Relaxed structures: AlN

In AlN, a fraction x of the Al atoms was replaced by Ti. Every composition used one cell of 8 atoms with 4 of these sites, and the atoms and the lattice relaxed.

TiAl3N4 (Pm-3m), relaxed in LDA (SIESTA):
{"group": "Pm-3m", "cell": {"a": 4.081}, "sites": [["Al", "3c", 0, 0.5, 0.5], ["N", "1b", 0.5, 0.5, 0.5], ["N", "3d", 0, 0, 0.5], ["Ti", "1a", 0, 0, 0]]}

TiAlN2 (P4/mmm), relaxed in r2SCAN (VASP):
{"group": "P4/mmm", "cell": {"a": 2.928, "c": 4.209}, "sites": [["Al", "1d", 0.5, 0.5, 0.5], ["N", "1b", 0, 0, 0.5], ["N", "1c", 0.5, 0.5, 0], ["Ti", "1a", 0, 0, 0]]}

Ti3AlN4 (Pm-3m), relaxed in r2SCAN (VASP):
{"group": "Pm-3m", "cell": {"a": 4.206}, "sites": [["Al", "1b", 0.5, 0.5, 0.5], ["N", "1a", 0, 0, 0], ["N", "3c", 0, 0.5, 0.5], ["Ti", "3d", 0, 0, 0.5]]}

Ti3AlN4 (Pm-3m), relaxed in LDA (SIESTA):
{"group": "Pm-3m", "cell": {"a": 4.158}, "sites": [["Al", "1b", 0.5, 0.5, 0.5], ["N", "1a", 0, 0, 0], ["N", "3c", 0, 0.5, 0.5], ["Ti", "3d", 0, 0, 0.5]]}
